Relaxed structures: Bi4SSe5

In Bi4SSe5, every Bi atom was replaced by As or Sb. Each began in the structure of Bi4SSe5, and the atoms and the lattice relaxed within its symmetry.

Bi4SSe5 (C2/m), relaxed in r2SCAN (VASP):
{"group": "C2/m", "cell": {"a": 18.358, "b": 4.164, "c": 8.242, "beta": 103.09}, "sites": [["Bi", "4i", 0.0135, 0.5, 0.7609], ["Bi", "4i", 0.1749, 0, 0.5864], ["S", "2c", 0, 0, 0.5], ["Se", "2a", 0, 0, 0], ["Se", "4i", 0.1626, 0.5, 0.8352], ["Se", "4i", 0.1698, 0.5, 0.3311]]}

Bi4SSe5 (C2/m), relaxed in PBEsol (VASP):
{"group": "C2/m", "cell": {"a": 18.023, "b": 4.126, "c": 8.154, "beta": 103.91}, "sites": [["Bi", "4i", 0.0123, 0.5, 0.7603], ["Bi", "4i", 0.1747, 0, 0.5904], ["S", "2c", 0, 0, 0.5], ["Se", "2a", 0, 0, 0], ["Se", "4i", 0.1657, 0.5, 0.3297], ["Se", "4i", 0.1662, 0.5, 0.8411]]}

As4SSe5 (C2/m), unstable to distortion according to a learned potential, relaxed in PBEsol (VASP):
{"group": "C2/m", "cell": {"a": 16.706, "b": 3.737, "c": 7.48, "beta": 101.82}, "sites": [["As", "4i", 0.0161, 0.5, 0.7583], ["As", "4i", 0.172, 0, 0.571], ["S", "2c", 0, 0, 0.5], ["Se", "2a", 0, 0, 0], ["Se", "4i", 0.1628, 0.5, 0.827], ["Se", "4i", 0.1767, 0.5, 0.319]]}
